Relaxed structures: Cs2Pb2Cl3Br3

Hydrostatic pressure was applied to Cs2Pb2Cl3Br3. The atoms and the lattice relaxed at each pressure.

Cs2Pb2Cl3Br3 (P-4m2), at 1 GPa, relaxed in PBEsol:
{"group": "P-4m2", "cell": {"a": 5.672, "c": 11.366}, "sites": [["Br", "1c", 0.5, 0.5, 0.5], ["Br", "2g", 0, 0.5, 0.2499], ["Cl", "1b", 0.5, 0.5, 0], ["Cl", "2g", 0, 0.5, 0.7632], ["Cs", "1a", 0, 0, 0], ["Cs", "1d", 0, 0, 0.5], ["Pb", "2f", 0.5, 0.5, 0.2429]]}

Cs2Pb2Cl3Br3 (P-4m2), at 2 GPa, relaxed in PBEsol:
{"group": "P-4m2", "cell": {"a": 5.608, "c": 11.241}, "sites": [["Br", "1c", 0.5, 0.5, 0.5], ["Br", "2g", 0, 0.5, 0.2516], ["Cl", "1b", 0.5, 0.5, 0], ["Cl", "2g", 0, 0.5, 0.7638], ["Cs", "1a", 0, 0, 0], ["Cs", "1d", 0, 0, 0.5], ["Pb", "2f", 0.5, 0.5, 0.2431]]}

Cs2Pb2Cl3Br3 (P-4m2), at 4 GPa, relaxed in PBEsol:
{"group": "P-4m2", "cell": {"a": 5.481, "c": 11.107}, "sites": [["Br", "1c", 0.5, 0.5, 0.5], ["Br", "2g", 0, 0.5, 0.2772], ["Cl", "1b", 0.5, 0.5, 0], ["Cl", "2g", 0, 0.5, 0.7832], ["Cs", "1a", 0, 0, 0], ["Cs", "1d", 0, 0, 0.5], ["Pb", "2f", 0.5, 0.5, 0.2424]]}
